Relaxed structures: SiO2

In SiO2, every Si atom was replaced by C, Ge or Sn. Each began in the structure of SiO2, and the atoms and the lattice relaxed within its symmetry.

SiO2 (I-4), relaxed in PBEsol+D3(BJ) (VASP):
{"group": "I-4", "cell": {"a": 8.685, "c": 4.946}, "sites": [["O", "8g", 0.0056, 0.2971, 0.6535], ["O", "8g", 0.1985, 0.2255, 0.0456], ["Si", "8g", 0.1746, 0.6774, 0.7276]]}

CO2 (I-4m2), relaxed in PBE (Quantum ESPRESSO):
{"group": "I-4m2", "cell": {"a": 7.095, "c": 3.916}, "sites": [["C", "8h", 0.1742, 0.3258, 0.75], ["O", "8g", 0.1859, 0.1859, 0], ["O", "8i", 0, 0.3034, 0.5849]]}

CO2 (I-4m2), relaxed in PBEsol+D3(BJ) (VASP):
{"group": "I-4m2", "cell": {"a": 7.039, "c": 3.866}, "sites": [["C", "8h", 0.1741, 0.3259, 0.75], ["O", "8g", 0.1845, 0.1845, 0], ["O", "8i", 0, 0.3044, 0.5803]]}

CO2 (I-4m2), relaxed in LDA (SIESTA):
{"group": "I-4m2", "cell": {"a": 6.992, "c": 3.807}, "sites": [["C", "8h", 0.1736, 0.3264, 0.75], ["O", "8g", 0.1824, 0.1824, 0], ["O", "8i", 0, 0.3059, 0.5734]]}

GeO2 (I-4m2), relaxed in PBE (Quantum ESPRESSO) (doubtful):
{"group": "I-4m2", "cell": {"a": 9.085, "c": 5.111}, "sites": [["Ge", "8h", 0.1752, 0.3248, 0.75], ["O", "8g", 0.1938, 0.1938, 0], ["O", "8i", 0, 0.3022, 0.6071]]}

GeO2 (I-4m2), relaxed in PBEsol+D3(BJ) (VASP):
{"group": "I-4m2", "cell": {"a": 8.936, "c": 4.974}, "sites": [["Ge", "8h", 0.1748, 0.3252, 0.75], ["O", "8g", 0.1885, 0.1885, 0], ["O", "8i", 0, 0.3048, 0.5924]]}

GeO2 (I-4m2), relaxed in LDA (SIESTA):
{"group": "I-4m2", "cell": {"a": 8.872, "c": 4.842}, "sites": [["Ge", "8h", 0.1738, 0.3262, 0.75], ["O", "8g", 0.1826, 0.1826, 0], ["O", "8i", 0, 0.3084, 0.5745]]}

SnO2 (I-4), relaxed in PBE (Quantum ESPRESSO):
{"group": "I-4", "cell": {"a": 9.989, "c": 5.796}, "sites": [["O", "8g", 0.0153, 0.7966, 0.8668], ["O", "8g", 0.1736, 0.7241, 0.3274], ["Sn", "8g", 0.1728, 0.1822, 0.9603]]}
